SrCuAsTe4 (I-4)

SrCuAsTe4 was modelled from SrCuAsS4 (I-4) by replacing S by Te.

How was it computed?
We optimised the atoms and lattice with plane-wave PBEsol in our DFT code, keeping the symmetry. We then ran the hybrid HSE06 (VASP) on the result. For comparison we relaxed it with the machine-learned potential MACE-MPA-0 and r2SCAN (VASP).

Computing times, on virtual CPUs of a shared AMD EPYC server
Method | k-points | One run
PBEsol (our DFT code) | 7×7×7 | 1.8 min on 1 CPU
r2SCAN (VASP) | 7×7×7 | not given
TM (VASP) | 7×7×7 | not given
HSE06 (VASP) | 6×6×6 | not given
MACE-MPA-0 | n/a | under 1 s on 1 CPU
One run is the wall time to compute the 7-atom cell from scratch, at fixed geometry with those k-points, plus any analysis of its bands, orbitals and charges, which differs between methods. HSE06 (VASP) takes its exact exchange from every second k-point along each axis.

HSE06 tends to make a metal's bands too wide and its moments too large, so a GGA is often nearer to measurement. The density of states is a broadened average over interpolated bands, and can be 20% or more from the value at the Fermi level itself.

Where are the atoms?
The crystal is tetragonal (I-4). Its primitive cell in extended XYZ format, in Å:
7
Lattice="3.4889 -3.4889 4.3296 -3.4889 3.4889 4.3296 -3.4889 -3.4889 -4.3296" pbc="T T T"
Te -1.999 -4.806 1.527
Te -2.172 -1.999 -1.527
Te -1.49 1.317 5.857
Te -1.317 -1.49 2.802
Cu 0 0 4.33
As -3.489 0 2.165
Sr 0 0 0

What is known of its stability?
At 0 K, PBEsol finds almost no stiffness against one strain.

What does the calculation predict?
Property | Method and value
Formation energy (eV/atom) | PBEsol gives −0.331, MACE-MPA-0 gives −0.380, r2SCAN gives −0.465
Volume per atom (Å³) | PBEsol gives 30.12, MACE-MPA-0 gives 31.40, r2SCAN gives 34.99
Density of states at E_F (states/eV per atom) | PBEsol gives 0.40, HSE06 gives 0.11, r2SCAN gives 0.29
Highest phonon at Γ (cm⁻¹) | PBEsol gives 207, MACE-MPA-0 gives 170

It has no band gap in PBEsol, and the states at the Fermi level are mainly Te p. It has none in HSE06 either.